Relaxed structures: NbO

In NbO, one O atom in 12 was replaced by C, F or S. All runs used one cell of 24 atoms, in which the atoms and the lattice relaxed.

NbO (Pm-3m), relaxed in r2SCAN+D3(BJ)-ATM:
{"group": "Pm-3m", "cell": {"a": 4.209}, "sites": [["Nb", "3c", 0, 0.5, 0.5], ["O", "3d", 0, 0, 0.5]]}

C substituting for O in NbO (Pm-3m), 1 in 12, relaxed in r2SCAN:
{"group": "I4/mmm", "cell": {"a": 8.457, "c": 8.452}, "sites": [["C", "2b", 0, 0, 0.5], ["Nb", "8f", 0.25, 0.25, 0.25], ["Nb", "8i", 0, 0.2507, 0], ["Nb", "8j", 0, 0.2456, 0.5], ["O", "2a", 0, 0, 0], ["O", "4c", 0, 0.5, 0], ["O", "16n", 0, 0.2538, 0.2476]]}

C substituting for O in NbO (Pm-3m), 1 in 12, relaxed in PBEsol:
{"group": "I4/mmm", "cell": {"a": 8.407, "c": 8.398}, "sites": [["C", "2b", 0, 0, 0.5], ["Nb", "8f", 0.25, 0.25, 0.25], ["Nb", "8i", 0, 0.2507, 0], ["Nb", "8j", 0, 0.2461, 0.5], ["O", "2a", 0, 0, 0], ["O", "4c", 0, 0.5, 0], ["O", "16n", 0, 0.2535, 0.2479]]}

C substituting for O in NbO (Pm-3m), 1 in 12, relaxed in r2SCAN+D3(BJ)-ATM:
{"group": "I4/mmm", "cell": {"a": 8.441, "c": 8.435}, "sites": [["C", "2b", 0, 0, 0.5], ["Nb", "8f", 0.25, 0.25, 0.25], ["Nb", "8i", 0, 0.2507, 0], ["Nb", "8j", 0, 0.2456, 0.5], ["O", "2a", 0, 0, 0], ["O", "4c", 0, 0.5, 0], ["O", "16n", 0, 0.2539, 0.2477]]}

C substituting for O in NbO (Pm-3m), 1 in 12, relaxed in HSE06:
{"group": "I4/mmm", "cell": {"a": 8.415, "c": 8.409}, "sites": [["C", "2b", 0, 0, 0.5], ["Nb", "8f", 0.25, 0.25, 0.25], ["Nb", "8i", 0, 0.2506, 0], ["Nb", "8j", 0, 0.2457, 0.5], ["O", "2a", 0, 0, 0], ["O", "4c", 0, 0.5, 0], ["O", "16n", 0, 0.254, 0.2476]]}

F substituting for O in NbO (Pm-3m), 1 in 12, relaxed in r2SCAN:
{"group": "I4/mmm", "cell": {"a": 8.496, "c": 8.401}, "sites": [["F", "2b", 0, 0, 0.5], ["Nb", "8f", 0.25, 0.25, 0.25], ["Nb", "8i", 0, 0.248, 0], ["Nb", "8j", 0, 0.2612, 0.5], ["O", "2a", 0, 0, 0], ["O", "4c", 0, 0.5, 0], ["O", "16n", 0, 0.2491, 0.2511]]}

F substituting for O in NbO (Pm-3m), 1 in 12, relaxed in PBEsol:
{"group": "I4/mmm", "cell": {"a": 8.437, "c": 8.353}, "sites": [["F", "2b", 0, 0, 0.5], ["Nb", "8f", 0.25, 0.25, 0.25], ["Nb", "8i", 0, 0.2478, 0], ["Nb", "8j", 0, 0.2607, 0.5], ["O", "2a", 0, 0, 0], ["O", "4c", 0, 0.5, 0], ["O", "16n", 0, 0.2494, 0.2509]]}

F substituting for O in NbO (Pm-3m), 1 in 12, relaxed in r2SCAN+D3(BJ)-ATM:
{"group": "I4/mmm", "cell": {"a": 8.477, "c": 8.386}, "sites": [["F", "2b", 0, 0, 0.5], ["Nb", "8f", 0.25, 0.25, 0.25], ["Nb", "8i", 0, 0.248, 0], ["Nb", "8j", 0, 0.2609, 0.5], ["O", "2a", 0, 0, 0], ["O", "4c", 0, 0.5, 0], ["O", "16n", 0, 0.249, 0.251]]}

F substituting for O in NbO (Pm-3m), 1 in 12, relaxed in HSE06:
{"group": "I4/mmm", "cell": {"a": 8.458, "c": 8.356}, "sites": [["F", "2b", 0, 0, 0.5], ["Nb", "8f", 0.25, 0.25, 0.25], ["Nb", "8i", 0, 0.248, 0], ["Nb", "8j", 0, 0.2617, 0.5], ["O", "2a", 0, 0, 0], ["O", "4c", 0, 0.5, 0], ["O", "16n", 0, 0.2488, 0.2513]]}

S substituting for O in NbO (Pm-3m), 1 in 12, relaxed in r2SCAN:
{"group": "I4/mmm", "cell": {"a": 8.625, "c": 8.399}, "sites": [["Nb", "8f", 0.25, 0.25, 0.25], ["Nb", "8i", 0, 0.2469, 0], ["Nb", "8j", 0, 0.2683, 0.5], ["O", "2a", 0, 0, 0], ["O", "4c", 0, 0.5, 0], ["O", "16n", 0, 0.2552, 0.2487], ["S", "2b", 0, 0, 0.5]]}

S substituting for O in NbO (Pm-3m), 1 in 12, relaxed in PBEsol:
{"group": "I4/mmm", "cell": {"a": 8.567, "c": 8.348}, "sites": [["Nb", "8f", 0.25, 0.25, 0.25], ["Nb", "8i", 0, 0.2467, 0], ["Nb", "8j", 0, 0.2677, 0.5], ["O", "2a", 0, 0, 0], ["O", "4c", 0, 0.5, 0], ["O", "16n", 0, 0.2551, 0.2487], ["S", "2b", 0, 0, 0.5]]}

S substituting for O in NbO (Pm-3m), 1 in 12, relaxed in r2SCAN+D3(BJ)-ATM:
{"group": "I4/mmm", "cell": {"a": 8.607, "c": 8.383}, "sites": [["Nb", "8f", 0.25, 0.25, 0.25], ["Nb", "8i", 0, 0.2469, 0], ["Nb", "8j", 0, 0.2682, 0.5], ["O", "2a", 0, 0, 0], ["O", "4c", 0, 0.5, 0], ["O", "16n", 0, 0.2552, 0.2487], ["S", "2b", 0, 0, 0.5]]}

S substituting for O in NbO (Pm-3m), 1 in 12, relaxed in HSE06:
{"group": "I4/mmm", "cell": {"a": 8.577, "c": 8.362}, "sites": [["Nb", "8f", 0.25, 0.25, 0.25], ["Nb", "8i", 0, 0.2474, 0], ["Nb", "8j", 0, 0.2685, 0.5], ["O", "2a", 0, 0, 0], ["O", "4c", 0, 0.5, 0], ["O", "16n", 0, 0.2551, 0.2487], ["S", "2b", 0, 0, 0.5]]}
